Crystal record: GaIn4P4As (R3m)

This crystal was modelled from GaAl4P4As (R3m; itself made from AlP by substitution) by replacing Al by In.

The geometry is from r2SCAN (our DFT code, 500 eV cutoff) under symmetry constraints. Single-point runs followed with the hybrid HSE03 (VASP). Values from PBEsol (our DFT code) and the machine-learned potential SevenNet-0 follow a separate relaxation.

Computing times, on virtual CPUs of a shared Intel Xeon (Granite Rapids) server
Method | k-points | One run
r2SCAN (our DFT code) | 7×7×7 | 3.1 min on 2 CPUs
r2SCAN (VASP) | 7×7×7 | not given
PBEsol (our DFT code) | 7×7×7 | 3.1 min on 1 CPU
SCAN (VASP) | 7×7×7 | not given
HSE03 (VASP) | 4×4×4 | not given
SevenNet-0 | n/a | under 1 s on 1 CPU
One run is the wall time to compute the 10-atom cell from scratch, at fixed geometry with those k-points, plus any analysis of its bands, orbitals and charges, which differs between methods.

The formation energy's elemental references include orthorhombic P.

{"space_group": "R3m (No. 160, hexagonal axes)", "abc_angstrom": [4.141, 4.141, 50.869], "angles": [90, 90, 120], "sites": [["In", "3a", 0, 0, 0.0021], ["In", "3a", 0, 0, 0.4028], ["In", "3a", 0, 0, 0.197], ["In", "3a", 0, 0, 0.5977], ["P", "3a", 0, 0, 0.3527], ["P", "3a", 0, 0, 0.7533], ["P", "3a", 0, 0, 0.1466], ["P", "3a", 0, 0, 0.5476], ["Ga", "3a", 0, 0, 0.7997], ["As", "3a", 0, 0, 0.9505]]}

Ga has 4 P at 2.36 to 2.49 Å.

At 0 K, r2SCAN finds no imaginary vibration at the zone centre.

Band gap (eV): r2SCAN gives 0.50, HSE03 gives 0.72, PBEsol gives 0.10
Formation energy (eV/atom): r2SCAN gives −0.375, PBEsol gives −0.215, SevenNet-0 gives −0.236
Volume per atom (Å³): r2SCAN gives 25.18, PBEsol gives 24.86, SevenNet-0 gives 25.86
Bulk modulus (GPa): SevenNet-0 gives 53
Harmonic-mean electron mass (m_e): r2SCAN gives 0.075
Harmonic-mean hole mass (m_e): r2SCAN gives 0.17

In r2SCAN the gap is direct; the conduction edge is mainly Ga s and P s.